Relaxed structures: BaGa3Al4

One point defect at a time was put into BaGa3Al4: Ga vacancy (8-fold site); Ga vacancy (5-fold site); H interstitial. The perfect cell has 32 atoms. Its lattice was held, and the atoms relaxed.

A neutral Ga vacancy (8-fold site) in BaGa3Al4 (P4/mmm), 32-atom cell, relaxed in r2SCAN:
{"group": "I4/mmm", "cell": {"a": 9.143, "c": 16.076}, "sites": [["Al", "16n", 0, 0.2299, 0.082], ["Al", "16n", 0, 0.254, 0.4149], ["Ba", "4d", 0, 0.5, 0.25], ["Ba", "4e", 0, 0, 0.2552], ["Ga", "2b", 0, 0, 0.5], ["Ga", "4c", 0, 0.5, 0], ["Ga", "16m", 0.249, 0.249, 0.1688]]}

A neutral Ga vacancy (8-fold site) in BaGa3Al4 (P4/mmm), 32-atom cell, relaxed in PBEsol:
{"group": "I4/mmm", "cell": {"a": 9.1, "c": 15.91}, "sites": [["Al", "16n", 0, 0.2288, 0.0826], ["Al", "16n", 0, 0.2537, 0.4141], ["Ba", "4d", 0, 0.5, 0.25], ["Ba", "4e", 0, 0, 0.2552], ["Ga", "2b", 0, 0, 0.5], ["Ga", "4c", 0, 0.5, 0], ["Ga", "16m", 0.2489, 0.2489, 0.1695]]}

A neutral Ga vacancy (5-fold site) in BaGa3Al4 (P4/mmm), 32-atom cell, relaxed in r2SCAN:
{"group": "I4mm", "cell": {"a": 9.143, "c": 16.076}, "sites": [["Al", "8d", 0, 0.2272, 0.4114], ["Al", "8d", 0, 0.2457, 0.0856], ["Al", "8d", 0, 0.2502, 0.9151], ["Al", "8d", 0, 0.2517, 0.5847], ["Ba", "8c", 0.2499, 0.2499, 0.7506], ["Ga", "2a", 0, 0, 0.1738], ["Ga", "2a", 0, 0, 0.6696], ["Ga", "2a", 0, 0, 0.8311], ["Ga", "4b", 0, 0.5, 0.1698], ["Ga", "4b", 0, 0.5, 0.334], ["Ga", "8c", 0.2485, 0.2485, 0.4995]]}

A neutral Ga vacancy (5-fold site) in BaGa3Al4 (P4/mmm), 32-atom cell, relaxed in PBEsol:
{"group": "I4mm", "cell": {"a": 9.1, "c": 15.91}, "sites": [["Al", "8d", 0, 0.2251, 0.4083], ["Al", "8d", 0, 0.2418, 0.0879], ["Al", "8d", 0, 0.2505, 0.9149], ["Al", "8d", 0, 0.2523, 0.5841], ["Ba", "8c", 0.2472, 0.2472, 0.7501], ["Ga", "2a", 0, 0, 0.1857], ["Ga", "2a", 0, 0, 0.669], ["Ga", "2a", 0, 0, 0.8304], ["Ga", "4b", 0, 0.5, 0.1703], ["Ga", "4b", 0, 0.5, 0.3331], ["Ga", "8c", 0.2487, 0.2487, 0.4991]]}

A neutral H interstitial in BaGa3Al4 (P4/mmm), 32-atom cell, relaxed in r2SCAN:
{"group": "Imm2", "cell": {"a": 9.143, "b": 16.076, "c": 9.143}, "sites": [["Al", "4d", 0, 0.0854, 0.7491], ["Al", "4d", 0, 0.0855, 0.2504], ["Al", "4d", 0, 0.4143, 0.2551], ["Al", "4d", 0, 0.4191, 0.7744], ["Al", "8e", 0.2496, 0.4152, 0.9965], ["Al", "8e", 0.2498, 0.0849, 0.9949], ["Ba", "8e", 0.2484, 0.2521, 0.7505], ["Ga", "4c", 0.2441, 0, 0.2435], ["Ga", "4c", 0.249, 0.5, 0.2459], ["Ga", "4d", 0, 0.1681, 0.9999], ["Ga", "4d", 0, 0.1698, 0.5001], ["Ga", "4d", 0, 0.3283, 0.0091], ["Ga", "4d", 0, 0.333, 0.5081], ["H", "2b", 0, 0.5, 0.9201]]}

A neutral H interstitial in BaGa3Al4 (P4/mmm), 32-atom cell, relaxed in PBEsol:
{"group": "Imm2", "cell": {"a": 9.1, "b": 15.91, "c": 9.1}, "sites": [["Al", "4d", 0, 0.086, 0.7485], ["Al", "4d", 0, 0.0862, 0.2505], ["Al", "4d", 0, 0.4137, 0.2545], ["Al", "4d", 0, 0.4179, 0.7719], ["Al", "8e", 0.2485, 0.4145, 0.9967], ["Al", "8e", 0.25, 0.0856, 0.9951], ["Ba", "8e", 0.2486, 0.2519, 0.7505], ["Ga", "4c", 0.245, 0, 0.2436], ["Ga", "4c", 0.2492, 0.5, 0.246], ["Ga", "4d", 0, 0.1683, 0.9996], ["Ga", "4d", 0, 0.1705, 0.4998], ["Ga", "4d", 0, 0.3273, 0.0086], ["Ga", "4d", 0, 0.3321, 0.5081], ["H", "2b", 0, 0.5, 0.928]]}
